Computed properties of NiSnP (Pmn21)

This crystal was modelled from NiGeP (Pmn21) by replacing Ge by Sn.

r2SCAN: meta-GGA DFT (our DFT code), gave the structure
PBEsol: plane-wave DFT (our DFT code), relaxed for itself

Computing times, on virtual CPUs of a shared AMD EPYC server
Method | k-points | One run
r2SCAN (our DFT code) | 13×8×7 | 2 min on 1 CPU
PBEsol (our DFT code) | 13×8×7 | 74 s on 1 CPU
r2SCAN+SOC (our DFT code) | 13×8×7 | 2.6 min on 2 CPUs
mBEEF (VASP) | 13×8×7 | not given
PBEsol+DMFT (w2dynamics) | 10×8×6 | not given
One run is the wall time to compute the 6-atom cell from scratch, at fixed geometry with those k-points, plus any analysis of its bands, orbitals and charges, which differs between methods. DMFT's k-points and times are for primitive cells, which can have fewer atoms, and one run covers its bands and all the iterations of its loop.

The cell's proportions changed by 32% as it relaxed. The properties listed below are for a state with no moment on Ni. The formation energy's elemental references include orthorhombic P. The plasma energy is the unscreened one, from the bands' slopes on the Fermi surface, which was sampled on a fine grid of its own, and not on the k-mesh. It is not the plasmon's energy, which is shifted by transitions between bands. Among metals that have been measured, Drude fits to optical data mostly come within 10% of such values for simple and noble metals. They are up to about 40% lower for transition metals and their compounds, and lower still for strongly correlated ones. The mean over directions is a root mean square. The resistivity is only the part that phonons cause in a perfect, ordered crystal, by the Boltzmann equation with harmonic phonons and no thermal expansion. In tests, half of 74 compounds measured 1.1 to 2 times r2SCAN's value, or 1.2 to 2.1 times PBEsol's, in part from their defects. A quarter measured more, carbides often several times as much, and a few about a third less than was computed. The mean over directions is the inverse of the mean conductivity, and is near a polycrystal's value.

Property | Method and value
Formation energy (eV/atom) | r2SCAN gives −0.251, PBEsol gives −0.337
Volume per atom (Å³) | r2SCAN gives 16.96, PBEsol gives 16.63
Resistivity from phonons at 300 K (mean over directions), in μΩ cm | r2SCAN gives 19.7, PBEsol gives 18.2
Drude plasma energy (mean over directions), in eV | r2SCAN gives 5.16, PBEsol gives 5.19

It has no band gap in r2SCAN. The hybrid HSE06 in our DFT code has no result, as it relaxes the crystal to another structure. Dynamical mean-field theory (PBEsol+DMFT in w2dynamics; U = 8.5 eV and J = 0.93 eV on Ni d; a static U of 2 eV on P p) describes the paramagnet at 600 K. Such results depend on U and J, and some true Mott insulators stay metals. The paramagnet is a Fermi liquid. It has a mass enhancement of 1.1 and no large unscreened d moment.

At 0 K, r2SCAN finds no imaginary vibration in a supercell of 96 atoms.

The crystal is orthorhombic (Pmn21). Its primitive cell in fractional coordinates:
a, b, c = 3.501, 4.765, 6.101 Å; α, β, γ = 90°, 90°, 90°
P 0 0.0364 0.6487
P 0.5 0.9636 0.1487
Ni 0 0.1865 0.9963
Ni 0.5 0.8135 0.4963
Sn 0 0.4454 0.3657
Sn 0.5 0.5546 0.8657